Relaxed structures: Ba2PCl

In Ba2PCl, every Ba atom was replaced by Ca or Sr. Each began in the structure of Ba2PCl, and the atoms and the lattice relaxed within its symmetry.

Ba2PCl (R-3m), relaxed in optB88-vdW (CP2K):
{"group": "R-3m", "cell": {"a": 4.658, "c": 22.847}, "sites": [["Ba", "6c", 0, 0, 0.2415], ["Cl", "3a", 0, 0, 0], ["P", "3b", 0, 0, 0.5]]}

Ca2PCl (R-3m), relaxed in optB88-vdW (CP2K):
{"group": "R-3m", "cell": {"a": 4.174, "c": 20.219}, "sites": [["Ca", "6c", 0, 0, 0.2382], ["Cl", "3a", 0, 0, 0], ["P", "3b", 0, 0, 0.5]]}

Sr2PCl (R-3m), relaxed in LDA (GPAW):
{"group": "R-3m", "cell": {"a": 4.324, "c": 20.486}, "sites": [["Cl", "3a", 0, 0, 0], ["P", "3b", 0, 0, 0.5], ["Sr", "6c", 0, 0, 0.2417]]}

Sr2PCl (R-3m), relaxed in optB88-vdW (CP2K):
{"group": "R-3m", "cell": {"a": 4.419, "c": 21.329}, "sites": [["Cl", "3a", 0, 0, 0], ["P", "3b", 0, 0, 0.5], ["Sr", "6c", 0, 0, 0.2399]]}

Sr2PCl (R-3m), held on the lattice of Ba2PCl, relaxed in PBEsol (VASP):
{"group": "R-3m", "cell": {"a": 4.588, "c": 22.333}, "sites": [["Cl", "3a", 0, 0, 0], ["P", "3b", 0, 0, 0.5], ["Sr", "6c", 0, 0, 0.2359]]}

Sr2PCl (R-3m), held on the lattice of Ba2PCl, relaxed in optB88-vdW (CP2K):
{"group": "R-3m", "cell": {"a": 4.659, "c": 22.842}, "sites": [["Cl", "3a", 0, 0, 0], ["P", "3b", 0, 0, 0.5], ["Sr", "6c", 0, 0, 0.2355]]}
